Relaxed structures: CdHg2Zn3Se6

The amount of Al in CdHg2Zn3Se6 was varied, by putting it in place of one Zn atom (site 2 of 2) in cells of 36 and 24 atoms. In each cell the atoms and the lattice relaxed.

Al substituting for Zn (site 2 of 2) in CdHg2Zn3Se6 (Cm), 11.1% Al, relaxed in PBE (VASP):
36
Lattice="-1.2234 -6.3621 -6.9883 -1.2234 6.3621 -6.9883 9.8012 0 -6.9907" pbc="T T T"
Zn 4.894 0 -17.501
Se 4.939 0 -15.016
Hg 3.689 -2.098 -13.957
Cd 0.033 0 -13.973
Hg 3.689 2.098 -13.957
Hg 7.361 -4.25 -13.907
Cd 7.358 0 -13.934
Hg 7.361 4.25 -13.907
Se 7.367 0 -11.251
Se 7.351 -4.234 -11.219
Se 3.652 -2.07 -11.215
Se 0.076 0 -11.248
Se 3.652 2.07 -11.215
Se 7.351 4.234 -11.219
Zn 2.423 -4.271 -10.496
Zn -1.221 -2.162 -10.489
Zn 6.171 -2.095 -10.464
Al 2.458 0 -10.487
Zn 6.171 2.095 -10.464
Zn -1.221 2.162 -10.489
Zn 2.423 4.271 -10.496
Se 2.441 0 -8.067
Se 2.454 -4.248 -8.023
Se -1.252 -2.104 -8.021
Se 6.12 -2.108 -7.992
Se -1.252 2.104 -8.021
Se 6.12 2.108 -7.992
Se 2.454 4.248 -8.023
Cd 4.897 0 -6.978
Hg 1.176 -2.169 -6.943
Hg 1.176 2.169 -6.943
Se 1.222 -2.107 -4.255
Se 4.893 0 -4.29
Se 1.222 2.107 -4.255
Zn -0.003 0 -3.488
Se 0.032 0 -1.006

Al substituting for Zn (site 2 of 2) in CdHg2Zn3Se6 (Cm), 16.7% Al, relaxed in PBE (VASP):
24
Lattice="7.3377 0 -0.0236 -1.2004 -6.3803 -7.0021 -1.2004 6.3803 -7.0021" pbc="T T T"
Se 0.131 0 -11.28
Se 3.689 -2.073 -11.244
Se 3.689 2.073 -11.244
Zn -1.139 -2.133 -10.479
Al 2.515 0 -10.503
Zn -1.139 2.133 -10.479
Se 2.477 -4.259 -8.06
Se 2.446 0 -8.084
Se 2.477 4.259 -8.06
Se -1.232 -2.103 -8.019
Se -1.232 2.103 -8.019
Hg 4.94 -4.29 -6.991
Cd 4.9 0 -6.993
Hg 4.94 4.29 -6.991
Hg 1.218 -2.188 -6.946
Hg 1.218 2.188 -6.946
Se 1.203 -2.125 -4.255
Se 4.868 0 -4.308
Se 1.203 2.125 -4.255
Zn 3.641 -2.105 -3.533
Zn -0.027 0 -3.524
Zn 3.641 2.105 -3.533
Se 0.063 0 -1.038
Cd 2.511 0 -0.009
